Relaxed structures: CrVP2

Films of CrVP2 with (010) faces were cut to different thicknesses. Each has the bulk's composition, and bare surfaces. Indices refer to the conventional cell of the ordered crystal (Imm2). On the tetragonal axes of the simpler crystal in which V and Cr aren't told apart, (010) is of the type {100}. The in-plane lattice was held at the bulk's, and all atoms relaxed.

The (010) surface of CrVP2 (Imm2), 4.7 Å film, relaxed in PBE (VASP) (doubtful):
12
Lattice="10.5819 0 0 0 3.0747 0 0 0 16.1484" pbc="T T F"
P 3.687 0 6.425
P 6.127 1.537 6.354
Cr 7.794 0 6.631
V 10.451 1.537 6.896
P 1.162 0 8.074
V 5.372 0 8.074
Cr 2.907 1.537 8.074
P 8.494 1.537 8.074
V 10.451 1.537 9.252
Cr 7.794 0 9.517
P 3.687 0 9.723
P 6.127 1.537 9.794

The (010) surface of CrVP2 (Imm2), 6.3 Å film, relaxed in PBE (VASP) (doubtful):
16
Lattice="10.5819 0 0 0 3.0747 0 0 0 17.7226" pbc="T T F"
P 3.685 0 6.392
P 6.301 1.537 6.462
V 10.218 1.537 6.605
Cr 8.005 0 6.772
P 0.863 0 7.894
Cr 2.704 1.537 7.913
V 5.357 0 8.087
P 8.706 1.537 8.265
P 3.415 0 9.458
V 0.066 1.537 9.636
Cr 7.995 0 9.81
P 6.154 1.537 9.828
Cr 2.714 1.537 10.95
V 4.927 0 11.118
P 1.01 0 11.26
P 8.976 1.537 11.331

The (010) surface of CrVP2 (Imm2), 7.9 Å film, relaxed in PBE (VASP) (doubtful):
20
Lattice="10.5819 0 0 0 3.0747 0 0 0 19.2968" pbc="T T F"
P 3.473 0 6.447
P 6.336 1.537 6.435
V 10.383 1.537 6.617
Cr 8.02 0 6.674
P 0.922 0 7.986
V 5.258 0 8.001
Cr 2.707 1.537 8.113
P 8.752 1.537 8.158
P 3.536 0 9.648
Cr 7.886 0 9.648
V 0.067 1.537 9.648
P 6.12 1.537 9.648
P 8.752 1.537 11.139
Cr 2.707 1.537 11.183
P 0.922 0 11.31
V 5.258 0 11.296
Cr 8.02 0 12.623
V 10.383 1.537 12.68
P 3.473 0 12.85
P 6.336 1.537 12.861

The (010) surface of CrVP2 (Imm2), 9.4 Å film, relaxed in PBE (VASP) (doubtful):
24
Lattice="10.5819 0 0 0 3.0747 0 0 0 20.871" pbc="T T F"
P 3.514 0 6.449
P 6.316 1.537 6.398
V 10.318 1.537 6.618
Cr 8.009 0 6.714
P 0.906 0 7.95
V 5.29 0 7.998
Cr 2.708 1.537 8.078
P 8.718 1.537 8.194
P 3.544 0 9.616
V 0.044 1.537 9.632
P 6.166 1.537 9.644
Cr 7.938 0 9.74
Cr 2.647 1.537 11.131
P 0.875 0 11.227
V 5.335 0 11.239
P 8.835 1.537 11.255
P 3.427 0 12.677
Cr 7.999 0 12.793
V -0.001 1.537 12.873
P 6.197 1.537 12.921
Cr 2.718 1.537 14.157
V 5.027 0 14.253
P 8.805 1.537 14.422
P 1.025 0 14.473
